Relaxed structures: ThTc2Si2

One point defect at a time was put into strained ThTc2Si2: Tc vacancy; Si-on-Tc antisite. The perfect cell has 25 atoms. Its lattice was held, and the atoms relaxed.

A neutral Tc vacancy in ThTc2Si2 (I4/mmm), under +1.6% of biaxial strain in the (001) plane (on the ordered crystal's own axes), 25-atom cell, relaxed in PBEsol:
{"group": "I-4", "cell": {"a": 9.522, "c": 9.627}, "sites": [["Si", "4e", 0, 0, 0.1319], ["Si", "8g", 0.098, 0.695, 0.3629], ["Si", "8g", 0.0983, 0.6973, 0.6274], ["Tc", "2d", 0, 0.5, 0.75], ["Tc", "8g", 0.1016, 0.2017, 0.7487], ["Tc", "8g", 0.1018, 0.1986, 0.252], ["Th", "2b", 0, 0, 0.5], ["Th", "8g", 0.099, 0.6996, 0.0031]]}

A neutral Tc vacancy in ThTc2Si2 (I4/mmm), under +1.6% of biaxial strain in the (001) plane (on the ordered crystal's own axes), 25-atom cell, relaxed in r2SCAN:
{"group": "I-4", "cell": {"a": 9.522, "c": 9.782}, "sites": [["Si", "4e", 0, 0, 0.1333], ["Si", "8g", 0.0996, 0.6984, 0.6306], ["Si", "8g", 0.1, 0.6992, 0.3659], ["Tc", "2d", 0, 0.5, 0.75], ["Tc", "8g", 0.1006, 0.2014, 0.7487], ["Tc", "8g", 0.1006, 0.201, 0.2512], ["Th", "2b", 0, 0, 0.5], ["Th", "8g", 0.0983, 0.6985, 0.0031]]}

A neutral Si-on-Tc antisite in ThTc2Si2 (I4/mmm), under +1.6% of biaxial strain in the (001) plane (on the ordered crystal's own axes), 25-atom cell, relaxed in PBEsol:
{"group": "I-4", "cell": {"a": 9.522, "c": 9.627}, "sites": [["Si", "2c", 0, 0.5, 0.25], ["Si", "4e", 0, 0, 0.1327], ["Si", "8g", 0.1018, 0.7021, 0.6362], ["Si", "8g", 0.1027, 0.7044, 0.3796], ["Tc", "2d", 0, 0.5, 0.75], ["Tc", "8g", 0.0957, 0.2092, 0.2495], ["Tc", "8g", 0.1009, 0.198, 0.7478], ["Th", "2b", 0, 0, 0.5], ["Th", "8g", 0.0982, 0.7013, 0.996]]}

A neutral Si-on-Tc antisite in ThTc2Si2 (I4/mmm), under +1.6% of biaxial strain in the (001) plane (on the ordered crystal's own axes), 25-atom cell, relaxed in r2SCAN:
{"group": "I-4", "cell": {"a": 9.522, "c": 9.782}, "sites": [["Si", "2c", 0, 0.5, 0.25], ["Si", "4e", 0, 0, 0.1352], ["Si", "8g", 0.1028, 0.7024, 0.6378], ["Si", "8g", 0.1034, 0.7058, 0.3807], ["Tc", "2d", 0, 0.5, 0.75], ["Tc", "8g", 0.0949, 0.2119, 0.2494], ["Tc", "8g", 0.1003, 0.1978, 0.7474], ["Th", "2b", 0, 0, 0.5], ["Th", "8g", 0.098, 0.7013, 0.9944]]}
